Relaxed structures: Li2AgP

In Li2AgP, one Ag atom in 6 was replaced by Mn or Zn. All runs used one cell of 24 atoms, in which the atoms and the lattice relaxed.

Mn substituting for Ag in Li2AgP (P63/mmc), 1 in 6, spin-polarized, relaxed in PBEsol (VASP):
{"group": "P-62m", "cell": {"a": 7.357, "c": 7.615}, "sites": [["Ag", "1a", 0, 0, 0], ["Ag", "2c", "1/3", "2/3", 0], ["Ag", "2d", "1/3", "2/3", 0.5], ["Li", "6i", 0, 0.3278, 0.1688], ["Li", "6i", 0, 0.6616, 0.3281], ["Mn", "1b", 0, 0, 0.5], ["P", "3f", 0, 0.6655, 0], ["P", "3g", 0, 0.3178, 0.5]]}

Zn substituting for Ag in Li2AgP (P63/mmc), 1 in 6, relaxed in PBEsol (VASP):
{"group": "P-62m", "cell": {"a": 7.367, "c": 7.64}, "sites": [["Ag", "1a", 0, 0, 0], ["Ag", "2c", "1/3", "2/3", 0], ["Ag", "2d", "1/3", "2/3", 0.5], ["Li", "6i", 0, 0.3335, 0.3244], ["Li", "6i", 0, 0.6674, 0.1673], ["P", "3f", 0, 0.3331, 0], ["P", "3g", 0, 0.6799, 0.5], ["Zn", "1b", 0, 0, 0.5]]}
